Relaxed structures: ErCu2In

In ErCu2In, one In atom in 8 was replaced by Ge or Sn. All runs used one cell of 32 atoms, in which the atoms and the lattice relaxed.

ErCu2In (Fm-3m), spin-polarized, relaxed in r2SCAN:
{"group": "Fm-3m", "cell": {"a": 6.543}, "sites": [["Cu", "8c", 0.25, 0.25, 0.25], ["Er", "4a", 0, 0, 0], ["In", "4b", 0, 0, 0.5]]}

Ge substituting for In in ErCu2In (Fm-3m), 1 in 8, spin-polarized, relaxed in PBEsol:
{"group": "Fm-3m", "cell": {"a": 12.992}, "sites": [["Cu", "32f", 0.1233, 0.1233, 0.3767], ["Cu", "32f", 0.1237, 0.1237, 0.1237], ["Er", "8c", 0.25, 0.25, 0.25], ["Er", "24e", 0, 0, 0.2525], ["Ge", "4b", 0, 0, 0.5], ["In", "4a", 0, 0, 0], ["In", "24d", 0, 0.25, 0.25]]}

Ge substituting for In in ErCu2In (Fm-3m), 1 in 8, spin-polarized, relaxed in r2SCAN:
{"group": "Fm-3m", "cell": {"a": 13.041}, "sites": [["Cu", "32f", 0.1234, 0.1234, 0.3766], ["Cu", "32f", 0.1236, 0.1236, 0.1236], ["Er", "8c", 0.25, 0.25, 0.25], ["Er", "24e", 0, 0, 0.2524], ["Ge", "4b", 0, 0, 0.5], ["In", "4a", 0, 0, 0], ["In", "24d", 0, 0.25, 0.25]]}
